Tetragonal CdReO4 from first principles

This crystal was built from CdMoO4 (I41/a) by replacing Mo by Re.

PBEsol: plane-wave DFT (VASP), gave the structure
PET-OMAD-S: machine-learned potential, relaxed for itself

Computing times, on virtual CPUs of a shared server
Method | k-points | One run
PBEsol (VASP) | 8×8×8 | 2.9 min on 4 CPUs
r2SCAN (VASP) | 8×8×8 | 3.6 min on 16 CPUs
PET-OMAD-S | n/a | under 1 s on 1 CPU
One run is the wall time to compute the 12-atom cell from scratch, at fixed geometry with those k-points, plus any analysis of its bands, orbitals and charges, which differs between methods.

The density of states is a broadened average over interpolated bands, and can be 20% or more from the value at the Fermi level itself. The orbitals' densities at the program's own Fermi level add up to more than the PBEsol density of states. Two such values in three are over 10% too low, and some by half.

Method | Formation energy (eV/atom) | Volume per atom (Å³) | Density of states within 0.4 eV of E_F (states/eV per atom) | Highest phonon at Γ (cm⁻¹)
PBEsol | −1.351 | 12.56 | 0.41 | 828
PET-OMAD-S | n/a | 12.65 | n/a | 805

It has no band gap in PBEsol, and the states at the Fermi level are mainly Re d and O p.

At 0 K, PBEsol finds it unstable against strain.

The crystal is tetragonal (I41/a). Its primitive cell in fractional coordinates:
a, b, c = 6.738, 6.738, 6.738 Å; α, β, γ = 134.98°, 134.98°, 65.56°
O 0.4106 0.8265 0.0723
O 0.5765 0.0042 0.916
O 0.0883 0.6606 0.084
O 0.7542 0.3383 0.9277
O 0.9958 0.9117 0.5723
O 0.6617 0.5894 0.416
O 0.1735 0.2458 0.584
O 0.3394 0.4235 0.4277
Re 0.25 0.75 0.5
Re 0.5 0.5 0
Cd 0.75 0.25 0.5
Cd 0 0 0